Relaxed structures from a DFT study of Be on Si's site in Si (Fd-3m)

They can include metastable forms, forms that only their symmetry keeps from distorting, and reference structures, such as a clean host or a free molecule. Many lattices were held, and may come from another functional.

A supercell with the defect (1 Be and 63 Si atoms, charge -2), relaxed in r2SCAN:
64
Lattice="0 0 10.8796 0 -10.8796 0 10.8796 0 0" pbc="T T T"
Si 3.373 -7.506 0.647
Si 8.866 -2.013 0.647
Be 0.68 -10.199 0.68
Si 6.12 -10.199 0.68
Si 8.866 -7.506 0.713
Si 0.68 -4.76 0.68
Si 6.12 -4.759 0.68
Si 3.373 -2.013 0.713
Si 10.283 -8.923 1.957
Si 4.742 -8.842 2.038
Si 2.037 -6.137 2.038
Si 7.485 -6.125 2.03
Si 4.754 -3.394 2.03
Si 10.202 -3.382 2.038
Si 7.497 -0.677 2.038
Si 1.956 -0.596 1.957
Si 3.373 -10.232 3.374
Si 8.866 -10.166 3.374
Si 0.647 -7.506 3.374
Si 6.119 -7.485 3.394
Si 3.394 -4.76 3.394
Si 8.845 -4.759 3.394
Si 0.713 -2.013 3.374
Si 6.12 -2.034 3.394
Si 2.037 -8.842 4.742
Si 10.202 -0.677 4.742
Si 7.485 -8.849 4.755
Si 4.757 -6.123 4.757
Si 10.209 -6.125 4.755
Si 2.03 -3.394 4.755
Si 7.483 -3.396 4.757
Si 4.754 -0.67 4.755
Si 0.68 -10.199 6.12
Si 6.12 -10.199 6.12
Si 3.394 -7.485 6.119
Si 8.845 -7.485 6.121
Si 0.68 -4.759 6.12
Si 6.12 -4.759 6.12
Si 3.394 -2.034 6.121
Si 8.846 -2.034 6.12
Si 4.754 -8.849 7.486
Si 10.202 -8.842 7.498
Si 2.03 -6.125 7.486
Si 7.483 -6.122 7.483
Si 4.757 -3.396 7.483
Si 10.21 -3.394 7.486
Si 2.037 -0.677 7.498
Si 7.485 -0.67 7.486
Si 6.12 -7.485 8.846
Si 3.394 -4.759 8.846
Si 8.846 -4.76 8.846
Si 6.119 -2.034 8.846
Si 3.373 -10.166 8.867
Si 8.866 -10.232 8.867
Si 0.713 -7.506 8.866
Si 0.647 -2.013 8.867
Si 7.497 -8.842 10.203
Si 4.754 -6.125 10.21
Si 10.202 -6.137 10.203
Si 2.037 -3.382 10.203
Si 7.485 -3.394 10.21
Si 4.742 -0.677 10.203
Si 1.956 -8.923 10.284
Si 10.283 -0.596 10.284

A supercell with the defect (1 Be and 215 Si atoms, charge -2), relaxed in r2SCAN:
216
Lattice="0 0 16.3194 0 -16.3194 0 16.3194 0 0" pbc="T T T"
Si 3.371 -12.949 0.645
Si 14.309 -2.011 0.645
Be 0.68 -15.64 0.68
Si 6.105 -15.64 0.68
Si 11.575 -15.64 0.68
Si 8.84 -12.923 0.68
Si 14.309 -12.949 0.714
Si 0.68 -10.215 0.68
Si 6.117 -10.203 0.676
Si 11.563 -10.203 0.683
Si 3.397 -7.48 0.68
Si 8.84 -7.48 0.68
Si 14.283 -7.48 0.68
Si 6.117 -4.757 0.683
Si 11.563 -4.757 0.676
Si 0.68 -4.745 0.68
Si 3.371 -2.011 0.714
Si 8.84 -2.037 0.68
Si 15.724 -14.364 1.955
Si 4.734 -14.282 2.038
Si 10.206 -14.282 2.037
Si 2.037 -11.585 2.038
Si 7.476 -11.563 2.04
Si 12.929 -11.569 2.029
Si 4.756 -8.843 2.04
Si 10.2 -8.84 2.038
Si 15.642 -8.846 2.037
Si 2.037 -6.113 2.037
Si 7.479 -6.119 2.038
Si 12.923 -6.116 2.04
Si 4.75 -3.39 2.029
Si 10.203 -3.396 2.04
Si 15.642 -3.374 2.038
Si 7.473 -0.677 2.037
Si 12.945 -0.677 2.038
Si 1.955 -0.595 1.955
Si 3.371 -15.674 3.37
Si 8.84 -15.64 3.396
Si 14.309 -15.605 3.37
Si 0.646 -12.949 3.37
Si 6.109 -12.929 3.391
Si 11.567 -12.921 3.398
Si 3.391 -10.21 3.391
Si 8.839 -10.202 3.398
Si 14.281 -10.207 3.398
Si 0.68 -7.48 3.396
Si 6.118 -7.48 3.398
Si 11.562 -7.479 3.398
Si 3.399 -4.753 3.398
Si 8.84 -4.758 3.398
Si 14.289 -4.75 3.391
Si 0.715 -2.011 3.37
Si 6.113 -2.039 3.398
Si 11.57 -2.031 3.391
Si 2.037 -14.282 4.734
Si 15.642 -0.677 4.734
Si 7.476 -14.28 4.757
Si 12.929 -14.291 4.751
Si 4.756 -11.563 4.756
Si 10.202 -11.563 4.757
Si 15.651 -11.569 4.751
Si 2.039 -8.843 4.757
Si 7.478 -8.841 4.758
Si 12.923 -8.842 4.757
Si 4.756 -6.117 4.757
Si 10.201 -6.118 4.758
Si 15.639 -6.116 4.757
Si 2.028 -3.39 4.751
Si 7.477 -3.396 4.757
Si 12.923 -3.396 4.756
Si 4.75 -0.668 4.751
Si 10.203 -0.679 4.757
Si 0.68 -15.64 6.104
Si 6.117 -15.643 6.117
Si 11.563 -15.636 6.117
Si 3.391 -12.929 6.109
Si 8.839 -12.922 6.117
Si 14.281 -12.921 6.112
Si 0.677 -10.203 6.117
Si 6.117 -10.203 6.116
Si 11.562 -10.202 6.118
Si 3.398 -7.48 6.117
Si 8.84 -7.48 6.118
Si 14.282 -7.479 6.117
Si 0.684 -4.757 6.117
Si 6.118 -4.758 6.118
Si 11.563 -4.757 6.116
Si 3.399 -2.039 6.112
Si 8.84 -2.038 6.117
Si 14.289 -2.031 6.109
Si 4.756 -14.28 7.476
Si 10.2 -14.281 7.479
Si 15.642 -14.282 7.474
Si 2.039 -11.563 7.476
Si 7.478 -11.561 7.479
Si 12.923 -11.563 7.478
Si 4.758 -8.841 7.479
Si 10.2 -8.84 7.479
Si 15.641 -8.84 7.479
Si 2.038 -6.119 7.479
Si 7.478 -6.119 7.479
Si 12.921 -6.118 7.479
Si 4.756 -3.396 7.478
Si 10.201 -3.398 7.479
Si 15.639 -3.396 7.476
Si 2.037 -0.677 7.474
Si 7.479 -0.678 7.479
Si 12.923 -0.679 7.476
Si 3.397 -15.64 8.839
Si 8.84 -15.64 8.839
Si 14.283 -15.64 8.839
Si 0.68 -12.923 8.839
Si 6.118 -12.922 8.839
Si 11.562 -12.922 8.84
Si 3.398 -10.202 8.839
Si 8.84 -10.201 8.839
Si 14.282 -10.202 8.84
Si 0.68 -7.48 8.839
Si 6.118 -7.48 8.839
Si 11.561 -7.48 8.839
Si 3.398 -4.758 8.84
Si 8.84 -4.759 8.839
Si 14.282 -4.758 8.839
Si 0.68 -2.037 8.839
Si 6.118 -2.038 8.84
Si 11.562 -2.038 8.839
Si 2.037 -14.282 10.206
Si 7.479 -14.281 10.2
Si 12.923 -14.28 10.204
Si 4.756 -11.563 10.202
Si 10.201 -11.561 10.201
Si 15.639 -11.563 10.204
Si 2.038 -8.84 10.2
Si 7.478 -8.84 10.201
Si 12.921 -8.841 10.201
Si 4.758 -6.118 10.201
Si 10.2 -6.119 10.201
Si 15.641 -6.119 10.2
Si 2.039 -3.396 10.204
Si 7.478 -3.398 10.201
Si 12.923 -3.396 10.202
Si 4.756 -0.679 10.204
Si 10.2 -0.678 10.2
Si 15.642 -0.677 10.206
Si 0.68 -15.64 11.575
Si 6.117 -15.636 11.562
Si 11.563 -15.643 11.562
Si 3.399 -12.921 11.567
Si 8.84 -12.922 11.562
Si 14.289 -12.929 11.57
Si 0.684 -10.203 11.562
Si 6.118 -10.202 11.561
Si 11.563 -10.203 11.562
Si 3.398 -7.479 11.562
Si 8.84 -7.48 11.561
Si 14.282 -7.48 11.562
Si 0.677 -4.757 11.562
Si 6.117 -4.757 11.562
Si 11.562 -4.758 11.561
Si 3.391 -2.031 11.57
Si 8.839 -2.038 11.562
Si 14.281 -2.039 11.567
Si 4.75 -14.291 12.929
Si 10.203 -14.28 12.923
Si 15.642 -14.282 12.946
Si 2.028 -11.569 12.929
Si 7.477 -11.563 12.923
Si 12.923 -11.563 12.924
Si 4.756 -8.842 12.923
Si 10.201 -8.841 12.922
Si 15.639 -8.843 12.923
Si 2.039 -6.116 12.923
Si 7.478 -6.118 12.922
Si 12.923 -6.117 12.923
Si 4.756 -3.396 12.924
Si 10.202 -3.396 12.923
Si 15.651 -3.39 12.929
Si 2.037 -0.677 12.946
Si 7.476 -0.679 12.923
Si 12.929 -0.668 12.929
Si 14.309 -15.674 14.308
Si 3.371 -15.605 14.308
Si 8.84 -15.64 14.282
Si 0.715 -12.949 14.308
Si 6.113 -12.921 14.281
Si 11.57 -12.929 14.288
Si 3.399 -10.207 14.281
Si 8.84 -10.202 14.281
Si 14.289 -10.21 14.288
Si 0.68 -7.48 14.282
Si 6.118 -7.479 14.281
Si 11.562 -7.48 14.281
Si 8.839 -4.758 14.281
Si 14.281 -4.753 14.281
Si 3.391 -4.75 14.288
Si 0.646 -2.011 14.308
Si 6.109 -2.031 14.288
Si 11.567 -2.039 14.281
Si 7.473 -14.282 15.642
Si 12.945 -14.282 15.642
Si 10.203 -11.563 15.64
Si 15.642 -11.585 15.642
Si 2.037 -8.846 15.642
Si 7.479 -8.84 15.642
Si 12.923 -8.843 15.64
Si 4.756 -6.116 15.64
Si 10.2 -6.119 15.642
Si 15.642 -6.113 15.642
Si 2.037 -3.374 15.642
Si 7.476 -3.396 15.64
Si 4.734 -0.677 15.642
Si 10.206 -0.677 15.642
Si 1.955 -14.364 15.725
Si 4.75 -11.569 15.651
Si 12.929 -3.39 15.651
Si 15.724 -0.595 15.725

A supercell with the defect (1 Be and 63 Si atoms, charge -2), relaxed in HSE06 with r2SCAN's correction to the forces for the k-mesh:
64
Lattice="0 0 10.8634 0 -10.8634 0 10.8634 0 0" pbc="T T T"
Si 3.369 -7.497 0.644
Si 8.855 -2.01 0.644
Be 0.679 -10.184 0.679
Si 6.112 -10.186 0.678
Si 8.854 -7.496 0.712
Si 0.68 -4.754 0.678
Si 6.112 -4.754 0.677
Si 3.369 -2.011 0.711
Si 10.268 -8.91 1.953
Si 4.733 -8.828 2.035
Si 2.033 -6.128 2.035
Si 7.473 -6.115 2.029
Si 4.746 -3.388 2.028
Si 10.186 -3.375 2.035
Si 7.486 -0.675 2.035
Si 1.95 -0.592 1.951
Si 3.369 -10.219 3.366
Si 8.854 -10.152 3.368
Si 0.646 -7.496 3.368
Si 6.11 -7.476 3.388
Si 3.39 -4.755 3.388
Si 8.833 -4.752 3.388
Si 0.714 -2.011 3.366
Si 6.113 -2.032 3.388
Si 2.033 -8.828 4.735
Si 7.473 -8.835 4.749
Si 10.193 -6.115 4.749
Si 2.026 -3.388 4.748
Si 4.746 -0.668 4.748
Si 10.186 -0.675 4.735
Si 4.748 -6.113 4.751
Si 7.471 -3.39 4.751
Si 0.68 -10.186 6.11
Si 6.111 -10.186 6.11
Si 3.39 -7.476 6.109
Si 8.833 -7.475 6.111
Si 0.68 -4.754 6.11
Si 6.112 -4.754 6.11
Si 3.39 -2.032 6.11
Si 8.834 -2.032 6.109
Si 4.746 -8.835 7.475
Si 10.186 -8.828 7.488
Si 2.026 -6.116 7.475
Si 7.471 -6.113 7.473
Si 4.749 -3.391 7.473
Si 10.193 -3.388 7.476
Si 2.034 -0.676 7.487
Si 7.474 -0.668 7.476
Si 6.113 -7.476 8.832
Si 3.39 -4.754 8.831
Si 8.834 -4.755 8.832
Si 6.112 -2.032 8.831
Si 3.369 -10.153 8.852
Si 8.855 -10.219 8.853
Si 0.714 -7.497 8.853
Si 0.647 -2.011 8.852
Si 7.486 -8.828 10.188
Si 4.746 -6.116 10.195
Si 10.186 -6.128 10.188
Si 2.034 -3.376 10.188
Si 7.474 -3.388 10.195
Si 4.734 -0.676 10.188
Si 1.95 -8.913 10.272
Si 10.271 -0.592 10.272

A supercell with the defect (1 Be and 63 Si atoms, charge -2), relaxed in PBEsol with r2SCAN's correction to the forces for the k-mesh:
64
Lattice="0 0 10.8716 0 -10.8716 0 10.8716 0 0" pbc="T T T"
Si 3.37 -7.504 0.643
Si 8.863 -2.011 0.643
Be 0.682 -10.194 0.678
Si 6.116 -10.193 0.679
Si 8.864 -7.505 0.714
Si 0.68 -4.757 0.679
Si 6.116 -4.757 0.678
Si 3.369 -2.01 0.715
Si 10.285 -8.926 1.945
Si 1.945 -0.586 1.948
Si 4.736 -8.835 2.037
Si 2.035 -6.134 2.037
Si 7.48 -6.121 2.029
Si 4.749 -3.39 2.029
Si 10.194 -3.377 2.037
Si 7.493 -0.676 2.037
Si 3.37 -10.228 3.368
Si 8.864 -10.157 3.367
Si 0.645 -7.504 3.367
Si 6.115 -7.482 3.39
Si 3.392 -4.758 3.39
Si 8.84 -4.757 3.39
Si 0.716 -2.011 3.368
Si 6.117 -2.033 3.39
Si 2.035 -8.835 4.738
Si 10.194 -0.676 4.738
Si 7.48 -8.843 4.75
Si 4.752 -6.118 4.754
Si 10.201 -6.121 4.751
Si 2.028 -3.39 4.751
Si 7.477 -3.393 4.754
Si 4.749 -0.669 4.751
Si 0.68 -10.193 6.114
Si 6.116 -10.193 6.114
Si 3.392 -7.481 6.113
Si 8.84 -7.481 6.115
Si 0.68 -4.757 6.114
Si 6.116 -4.757 6.115
Si 3.391 -2.033 6.116
Si 8.84 -2.033 6.114
Si 4.749 -8.842 7.481
Si 10.194 -8.835 7.494
Si 2.028 -6.12 7.481
Si 7.477 -6.118 7.478
Si 4.752 -3.393 7.478
Si 10.201 -3.39 7.481
Si 2.034 -0.675 7.495
Si 7.48 -0.669 7.482
Si 6.117 -7.481 8.838
Si 3.391 -4.756 8.839
Si 8.84 -4.758 8.839
Si 6.115 -2.033 8.839
Si 3.369 -10.156 8.861
Si 8.863 -10.228 8.861
Si 0.716 -7.504 8.861
Si 0.644 -2.01 8.862
Si 7.493 -8.835 10.196
Si 4.749 -6.12 10.203
Si 10.194 -6.134 10.195
Si 2.034 -3.377 10.196
Si 7.479 -3.39 10.203
Si 4.735 -0.676 10.196
Si 1.945 -8.924 10.286
Si 10.283 -0.586 10.286
